Relaxed structures: Zn2SeTe

A uniaxial stress strained Zn2SeTe along [110]. Positive strain is tensile. Indices refer to the conventional cell of the ordered crystal (P-4m2). On the cubic axes of the simpler crystal in which Se and Te aren't told apart, [110] is of the type <100>. The atoms and the rest of the lattice relaxed, so that the only stress is the imposed one.

Zn2SeTe (P-4m2), -1% uniaxial strain along [110], relaxed in PBE (VASP):
{"group": "C222", "cell": {"a": 5.91, "b": 5.991, "c": 5.967}, "sites": [["Se", "2b", 0, 0.5, 0], ["Te", "2d", 0, 0, 0.5], ["Zn", "4k", 0.25, 0.25, 0.2325]]}

Zn2SeTe (P-4m2), +1% uniaxial strain along [110], relaxed in PBE (VASP):
{"group": "C222", "cell": {"a": 5.949, "b": 6.03, "c": 5.925}, "sites": [["Se", "2b", 0, 0.5, 0], ["Te", "2d", 0, 0, 0.5], ["Zn", "4k", 0.25, 0.25, 0.7675]]}

Zn2SeTe (P-4m2), +2% uniaxial strain along [110], relaxed in PBE (VASP):
{"group": "C222", "cell": {"a": 5.93, "b": 6.09, "c": 5.905}, "sites": [["Se", "2b", 0, 0.5, 0], ["Te", "2d", 0, 0, 0.5], ["Zn", "4k", 0.25, 0.25, 0.7675]]}

Zn2SeTe (P-4m2), +2% uniaxial strain along [110], other dimensions held, relaxed in PBE (VASP):
{"group": "C222", "cell": {"a": 5.97, "b": 6.09, "c": 5.946}, "sites": [["Se", "2b", 0, 0.5, 0], ["Te", "2d", 0, 0, 0.5], ["Zn", "4k", 0.25, 0.25, 0.7673]]}
